Crystal record: Li2PbI4 (C2/m)

This crystal was built from Li2SnI4 (C2/m) by replacing Sn by Pb.

The geometry is from r2SCAN (our DFT code, 500 eV cutoff) under symmetry constraints. Single-point runs followed with the hybrid HSE06 (our DFT code). Values from PBEsol (our DFT code) follow a separate relaxation.

Computing times, on virtual CPUs of a shared AMD EPYC server
Method | k-points | One run
r2SCAN (our DFT code) | 6×6×4 | 83 s on 1 CPU
PBEsol (our DFT code) | 6×6×4 | 38 s on 1 CPU
SCAN (VASP) | 6×6×4 | not given
HSE06 (our DFT code) | 4×4×2 | 39 s on 2 CPUs
HISS+SOC (our DFT code) | 4×4×2 | 2.8 min on 4 CPUs
One run is the wall time to compute the 7-atom cell from scratch, at fixed geometry with those k-points, plus any analysis of its bands, orbitals and charges, which differs between methods.

Spin-orbit coupling is left out of the properties listed below, though the crystal holds I and Pb. The formation energy's elemental references include the I2 molecule.

Band gap (eV): r2SCAN gives 3.01, HSE06 gives 3.36, PBEsol gives 2.35
Formation energy (eV/atom): r2SCAN gives −1.236, PBEsol gives −1.114
Volume per atom (Å³): r2SCAN gives 38.37, PBEsol gives 36.06
Mean static permittivity: r2SCAN gives 10.4
Harmonic-mean electron mass (m_e): r2SCAN gives 0.460, PBEsol gives 0.355
Harmonic-mean hole mass (m_e): r2SCAN gives 0.79, PBEsol gives 0.62

In r2SCAN the gap is indirect; the valence edge is mainly I p; the conduction edge is mainly Pb p. PBEsol in the program GPAW has no result, as it relaxes the parent to another structure. PBEsol in the program Quantum ESPRESSO has no result, as it relaxes the parent to another structure.

At 0 K, r2SCAN finds no imaginary vibration at the zone centre, though PBEsol finds almost no stiffness against one strain.

The crystal is monoclinic (C2/m). Its primitive cell in POSCAR format:
Li2PbI4
1.0
7.4961 -2.3586 -0.0062
7.4961 2.3586 -0.0062
-1.7761 0 7.5981
Li Pb I
2 1 4
Direct
0.321 0.321 0.4111
0.679 0.679 0.5889
0 0 0
0.1303 0.1303 0.399
0.8697 0.8697 0.601
0.3718 0.3718 0.0954
0.6282 0.6282 0.9046

Li has 4 I at 2.74 to 2.84 Å; Pb has 6 I at 3.24 to 3.28 Å.